SrGa2P2 (P63/mmc)

This crystal was modelled from CaGa2P2 (P63/mmc) by replacing Ca by Sr.

How was it computed?
VASP relaxed the cell in PBE, with PBE PAW potentials (P, Ga_d, Sr_sv), a 450 eV cutoff, Gaussian smearing of 0.1 eV. That geometry also served for the hybrid HSE06@PBE (GPAW). A copy was also relaxed with the machine-learned potential PET-OMAD-S and r2SCAN (VASP).

Computing times, on virtual CPUs of a shared server
Method | k-points | One run
PBE (VASP) | 10×10×2 | not given
r2SCAN (VASP) | 10×10×2 | not given
HSE06@PBE (GPAW) | 6×6×1 | 2.3 min on 2 CPUs
PET-OMAD-S | n/a | under 1 s on 1 CPU
One run is the wall time to compute the 10-atom cell from scratch, at fixed geometry with those k-points, plus any analysis of its bands, orbitals and charges, which differs between methods.

The formation energy's elemental references include orthorhombic P.

Where are the atoms?
The crystal is hexagonal (P63/mmc). Its primitive cell in extended XYZ format, in Å:
10
Lattice="3.9418 0 0 -1.9709 3.4137 0 0 0 17.0198" pbc="T T T"
P 1.971 1.138 6.46
P 0 2.276 10.56
P 0 2.276 14.97
P 1.971 1.138 2.05
Sr 0 0 0
Sr 0 0 8.51
Ga 1.971 1.138 14.005
Ga 0 2.276 3.015
Ga 0 2.276 5.495
Ga 1.971 1.138 11.525

What is known of its stability?
At 0 K, PBE finds no imaginary vibration at the zone centre.

What does the calculation predict?
Band gap (eV): PBE gives 0.25, HSE06@PBE gives 0.76, r2SCAN gives 0.36
Formation energy (eV/atom): PBE gives −0.666, PET-OMAD-S gives −0.673
Volume per atom (Å³): PBE gives 22.90, PET-OMAD-S gives 21.85, r2SCAN gives 22.39
Bulk modulus (GPa): PBE gives 59, PET-OMAD-S gives 59, r2SCAN gives 68
Shear modulus (GPa): PBE gives 44, PET-OMAD-S gives 45, r2SCAN gives 53
Debye temperature from elasticity (K): PBE gives 377, PET-OMAD-S gives 377, r2SCAN gives 411